Relaxed structures: AsGaSe2Te

Biaxial strain was applied to a sheet of AsGaSe2Te in its plane. Positive strain is tensile. Only the atoms relaxed in the strained cells.

A sheet of AsGaSe2Te, relaxed in PBEsol (GPAW):
10
Lattice="3.7964 0 0 0 6.5616 0 0 0 19.4782" pbc="T T F"
Te 1.898 3.348 6.535
Te 0 6.528 6.582
As 0 2.175 8.063
Ga 1.898 5.501 8.285
Se 0 4.52 9.827
Se 1.898 1.033 9.892
Ga 0 0.034 11.503
As 1.898 3.361 11.629
Se 0 2.241 12.945
Se 1.898 5.557 12.899

A sheet of AsGaSe2Te, relaxed in LDA (CP2K):
10
Lattice="3.7856 0 0 0 6.5368 0 0 0 19.4782" pbc="T T F"
Te 1.893 3.329 6.562
Te 0 6.517 6.609
As 0 2.174 8.114
Ga 1.893 5.481 8.274
Se 0 4.513 9.828
Se 1.893 1.026 9.89
Ga 0 0.034 11.519
As 1.893 3.338 11.58
Se 0 2.227 12.91
Se 1.893 5.53 12.874

A sheet of AsGaSe2Te, +1.5% biaxial strain in its plane, relaxed in PBEsol (GPAW):
10
Lattice="3.8527 0 0 0 6.6606 0 0 0 19.4782" pbc="T T F"
Te 1.926 3.399 6.591
Te 0 6.645 6.642
As 0 2.224 8.098
Ga 1.926 5.611 8.275
Se 0 4.613 9.838
Se 1.926 1.025 9.889
Ga 0 0.023 11.494
As 1.926 3.401 11.588
Se 0 2.261 12.889
Se 1.926 5.613 12.856

A sheet of AsGaSe2Te, +1.5% biaxial strain in its plane, relaxed in LDA (CP2K):
10
Lattice="3.8417 0 0 0 6.6366 0 0 0 19.4782" pbc="T T F"
Te 1.921 3.385 6.612
Te 0 6.631 6.659
As 0 2.221 8.139
Ga 1.921 5.59 8.272
Se 0 4.601 9.837
Se 1.921 1.023 9.888
Ga 0 0.02 11.506
As 1.921 3.381 11.549
Se 1.921 5.592 12.836
Se 0 2.247 12.86

A sheet of AsGaSe2Te, +3% biaxial strain in its plane, relaxed in PBEsol (GPAW):
10
Lattice="3.9096 0 0 0 6.7591 0 0 0 19.4782" pbc="T T F"
Te 1.955 3.444 6.64
Te 0 6.758 6.675
As 0 2.253 8.124
Ga 1.955 5.702 8.284
Se 0 4.705 9.842
Se 1.955 1.02 9.886
Ga 0 0.015 11.48
As 1.955 3.455 11.566
Se 0 2.297 12.84
Se 1.955 5.682 12.822

A sheet of AsGaSe2Te, +3% biaxial strain in its plane, relaxed in LDA (CP2K):
10
Lattice="3.8985 0 0 0 6.7347 0 0 0 19.4782" pbc="T T F"
Te 0 0.01 6.694
Te 1.949 3.436 6.662
As 0 2.252 8.164
Ga 1.949 5.685 8.282
Se 0 4.688 9.844
Se 1.949 1.019 9.883
Ga 0 0.008 11.487
As 1.949 3.432 11.53
Se 0 2.278 12.813
Se 1.949 5.661 12.8

A sheet of AsGaSe2Te, +4.5% biaxial strain in its plane, relaxed in PBEsol (GPAW):
10
Lattice="3.9665 0 0 0 6.8575 0 0 0 19.4782" pbc="T T F"
Te 0 0.016 6.706
Te 1.983 3.489 6.693
As 0 2.278 8.15
Ga 1.983 5.796 8.294
Se 0 4.797 9.844
Se 1.983 1.01 9.886
Ga 0 0.005 11.465
As 1.983 3.515 11.543
Se 0 2.334 12.787
Se 1.983 5.749 12.79

A sheet of AsGaSe2Te, +4.5% biaxial strain in its plane, relaxed in LDA (CP2K):
10
Lattice="3.9552 0 0 0 6.8328 0 0 0 19.4782" pbc="T T F"
Te 0 0.025 6.722
Te 1.978 3.484 6.713
As 0 2.278 8.187
Ga 1.978 5.781 8.291
Se 1.978 1.013 9.88
Se 0 4.78 9.85
As 1.978 3.488 11.512
Ga 0 6.83 11.472
Se 0 2.308 12.762
Se 1.978 5.727 12.77
